Relaxed structures: GeSi9

One point defect at a time was put into GeSi9: Si-on-Ge antisite; Ar interstitial. The perfect cell has 40 atoms. Its lattice was held, and the atoms relaxed.

A neutral Si-on-Ge antisite in GeSi9 (R3m), 40-atom cell, relaxed in r2SCAN (VASP):
{"group": "R3m", "cell": {"a": 7.724, "c": 47.262}, "sites": [["Ge", "9b", 0.1667, 0.3334, 0.6333], ["Si", "3a", 0, 0, 0.0999], ["Si", "3a", 0, 0, 0.1499], ["Si", "3a", 0, 0, 0.2999], ["Si", "3a", 0, 0, 0.35], ["Si", "3a", 0, 0, 0.5001], ["Si", "3a", 0, 0, 0.55], ["Si", "3a", 0, 0, 0.7005], ["Si", "3a", 0, 0, 0.7504], ["Si", "3a", 0, 0, 0.8995], ["Si", "3a", 0, 0, 0.9492], ["Si", "9b", 0.0002, 0.5001, 0.1002], ["Si", "9b", 0.0003, 0.5001, 0.1501], ["Si", "9b", 0.0007, 0.5004, 0.8996], ["Si", "9b", 0.0038, 0.5019, 0.9494], ["Si", "9b", 0.1667, 0.3334, 0.6841], ["Si", "9b", 0.1667, 0.3335, 0.883], ["Si", "9b", 0.1667, 0.3335, 0.8331], ["Si", "9b", 0.1669, 0.3339, 0.0836], ["Si", "9b", 0.167, 0.3341, 0.0337]]}

A neutral Ar interstitial in GeSi9 (R3m), 40-atom cell, relaxed in r2SCAN (VASP) (doubtful: the cell, or its vacuum, may be too small for this result):
41
Lattice="7.7236 0 0 -3.8618 6.6888 0 0 4.4592 15.754" pbc="T T T"
Ge 6.286 0.864 1.184
Ge -0.487 3.112 1.242
Ge 2.267 1.002 1.529
Ge 3.593 4.442 1.525
Si 1.711 3.146 2.305
Si 4.163 6.564 2.379
Si 4.412 1.175 2.634
Si 5.29 3.289 2.658
Ar -0.177 5.247 2.9
Si 1.88 3.45 4.684
Si 3.904 6.83 4.707
Si 5.734 3.656 4.913
Si 0.182 7.114 4.886
Si -0.06 2.377 5.478
Si 1.98 5.694 5.484
Si -1.819 5.907 5.561
Si 3.831 2.559 5.717
Si -0.019 2.263 7.821
Si 1.942 5.593 7.838
Si -1.905 5.681 7.896
Si 3.833 2.334 8.011
Si -0.004 4.474 8.607
Si 1.926 7.821 8.588
Si 3.881 4.558 8.699
Si -1.961 7.877 8.696
Si 1.951 7.71 10.917
Si -0.028 4.355 10.952
Si 3.859 4.437 11.032
Si -1.927 7.767 11.025
Si 0.025 6.585 11.655
Si 1.892 9.9 11.726
Si 3.876 6.649 11.794
Si -1.944 9.991 11.775
Si 0.023 6.473 13.975
Si 3.907 6.54 14.13
Si 1.842 9.72 14.07
Si -1.979 9.914 14.122
Si 5.836 5.269 14.649
Si 1.978 5.444 14.89
Si -0.151 8.638 14.854
Si 3.833 8.768 14.9

A neutral Ar interstitial in GeSi9 (R3m), 40-atom cell, relaxed in PBEsol (VASP) (doubtful: the cell, or its vacuum, may be too small for this result):
41
Lattice="7.7183 0 0 -3.8592 6.6843 0 0 4.4562 15.7382" pbc="T T T"
Ge 6.282 0.848 1.179
Ge -0.478 3.103 1.229
Ge 2.276 0.973 1.527
Ge 3.577 4.438 1.516
Si 1.713 3.125 2.299
Si 4.168 6.553 2.389
Si 4.412 1.169 2.641
Si 5.29 3.293 2.652
Ar -0.155 5.221 2.932
Si 1.889 3.441 4.669
Si 3.896 6.834 4.708
Si 5.73 3.675 4.911
Si 0.191 7.111 4.889
Si -0.064 2.386 5.463
Si 1.983 5.678 5.476
Si -1.813 5.926 5.555
Si 3.834 2.568 5.716
Si -0.021 2.259 7.805
Si 1.939 5.578 7.827
Si -1.903 5.676 7.886
Si 3.827 2.329 8.013
Si -0.007 4.466 8.596
Si 1.924 7.808 8.567
Si 3.881 4.557 8.691
Si -1.966 7.87 8.691
Si -0.033 4.35 10.941
Si 1.952 7.702 10.897
Si 3.857 4.441 11.025
Si -1.924 7.765 11.021
Si 0.027 6.581 11.64
Si 1.887 9.891 11.709
Si 3.872 6.651 11.791
Si -1.943 9.991 11.759
Si 0.013 6.482 13.966
Si 1.836 9.703 14.049
Si 3.899 6.538 14.125
Si -1.986 9.925 14.103
Si 5.827 5.261 14.622
Si -0.159 8.651 14.84
Si 1.961 5.453 14.882
Si 3.832 8.767 14.882
